Relaxed structures: NiAs

The crystal structure of NiAs was changed from P63/mmc to Cmc21, wurtzite, rocksalt or zinc blende. The composition was held, and the atoms and the lattice relaxed within each structure's symmetry.

NiAs (Cmc21), relaxed in PBE (VASP):
{"group": "Cmc2_1", "cell": {"a": 10.938, "b": 6.312, "c": 5.051}, "sites": [["As", "4a", 0, 0.3329, 0.2635], ["As", "8b", 0.1667, 0.1667, 0.7432], ["Ni", "4a", 0, 0.0105, 0], ["Ni", "8b", 0.1664, 0.4944, 0]]}

NiAs (P63/mmc), started as wurtzite, unstable to distortion according to a learned potential, relaxed in PBE (VASP):
{"group": "P6_3/mmc", "cell": {"a": 4.047, "c": 4.888}, "sites": [["As", "2c", "1/3", "2/3", 0.25], ["Ni", "2d", "1/3", "2/3", 0.75]]}

NiAs (Fm-3m), unstable to distortion according to a learned potential, relaxed in PBE (VASP):
{"group": "Fm-3m", "cell": {"a": 4.918}, "sites": [["As", "4b", 0, 0, 0.5], ["Ni", "4a", 0, 0, 0]]}

NiAs (F-43m), unstable to distortion according to a learned potential, relaxed in PBE (VASP):
{"group": "F-43m", "cell": {"a": 5.297}, "sites": [["As", "4d", 0.25, 0.25, 0.75], ["Ni", "4a", 0, 0, 0]]}
